Relaxed structures: InSb

The crystal structure of InSb was changed from wurtzite to zinc blende, rocksalt, Pmmn or NiAs type. The composition was held, and the atoms and the lattice relaxed within each structure's symmetry.

InSb (P63mc), relaxed in revTPSS (VASP):
{"group": "P6_3mc", "cell": {"a": 4.619, "c": 7.589}, "sites": [["In", "2b", "1/3", "2/3", 0.0121], ["Sb", "2b", "1/3", "2/3", 0.6379]]}

InSb (F-43m), relaxed in revTPSS (VASP):
{"group": "F-43m", "cell": {"a": 6.546}, "sites": [["In", "4a", 0, 0, 0], ["Sb", "4c", 0.25, 0.25, 0.25]]}

InSb (Fm-3m), unstable to distortion according to a learned potential, relaxed in revTPSS (VASP):
{"group": "Fm-3m", "cell": {"a": 6.035}, "sites": [["In", "4a", 0, 0, 0], ["Sb", "4b", 0, 0, 0.5]]}

InSb (Immm), unstable to distortion according to a learned potential, relaxed in r2SCAN (VASP):
{"group": "Immm", "cell": {"a": 3.236, "b": 5.585, "c": 6.086}, "sites": [["In", "2a", 0, 0, 0], ["Sb", "2c", 0, 0, 0.5]]}

InSb (Immm), unstable to distortion according to a learned potential, relaxed in revTPSS (VASP):
{"group": "Immm", "cell": {"a": 3.188, "b": 5.535, "c": 6.029}, "sites": [["In", "2a", 0, 0, 0], ["Sb", "2c", 0, 0, 0.5]]}

InSb (Immm), unstable to distortion according to a learned potential, relaxed in LDA (CP2K):
{"group": "Immm", "cell": {"a": 3.182, "b": 5.508, "c": 5.985}, "sites": [["In", "2a", 0, 0, 0], ["Sb", "2c", 0, 0, 0.5]]}

InSb (P63/mmc), relaxed in PBEsol (Quantum ESPRESSO):
{"group": "P6_3/mmc", "cell": {"a": 4.182, "c": 7.307}, "sites": [["In", "2a", 0, 0, 0], ["Sb", "2c", "1/3", "2/3", 0.25]]}

InSb (P63/mmc), relaxed in revTPSS (VASP):
{"group": "P6_3/mmc", "cell": {"a": 4.179, "c": 7.335}, "sites": [["In", "2a", 0, 0, 0], ["Sb", "2c", "1/3", "2/3", 0.25]]}

InSb (P63/mmc), relaxed in LDA (CP2K):
{"group": "P6_3/mmc", "cell": {"a": 4.164, "c": 7.265}, "sites": [["In", "2a", 0, 0, 0], ["Sb", "2c", "1/3", "2/3", 0.25]]}
